Relaxed structures: ZrSSe

Sheets with different numbers of (100) layers were taken from layered ZrSSe, stacked as in the bulk. Indices refer to the conventional cell of the ordered crystal (Cm). On the hexagonal axes of the simpler crystal in which S and Se aren't told apart, (100) is of the type {0001}. Each sheet stands free in vacuum, and its atoms and in-plane lattice relaxed.

A sheet of ZrSSe (Cm), 1 layer, relaxed in rVV10:
12
Lattice="7.5384 0.0021 0 -0.0018 6.5154 0 0 0 16.2382" pbc="T T F"
Se -0.001 4.329 6.489
S 1.88 1.08 6.683
S 5.658 1.081 6.683
S 3.768 4.366 6.681
Zr 0 0.016 8.08
Zr 3.769 0.011 8.083
Zr 1.917 3.244 8.106
Zr 5.619 3.245 8.106
S 3.769 2.164 9.536
Se -0.001 2.194 9.73
Se 1.882 5.428 9.731
Se 5.654 5.429 9.731

A sheet of ZrSSe (Cm), 2 layers, relaxed in rVV10:
24
Lattice="7.5348 0.0022 0 -0.0018 6.5119 0 0 0 22.2732" pbc="T T F"
Se 7.532 4.322 6.478
S 1.884 1.082 6.67
S 5.648 1.083 6.67
S 3.765 4.362 6.677
Zr 3.766 0.01 8.081
Zr 7.534 0.02 8.055
Zr 1.915 3.24 8.101
Zr 5.615 3.241 8.101
S 3.766 2.16 9.542
Se 7.533 2.188 9.724
Se 1.872 5.427 9.718
Se 5.658 5.429 9.718
Se 3.766 4.278 12.545
S 1.89 1.037 12.718
S 5.644 1.038 12.718
S -0.001 4.314 12.721
Zr -0.002 6.478 14.12
Zr 3.766 6.487 14.125
Zr 1.848 3.196 14.155
Zr 5.685 3.197 14.155
S 0 2.111 15.583
Se 3.767 2.146 15.78
Se 1.881 5.382 15.774
Se 5.651 5.384 15.774
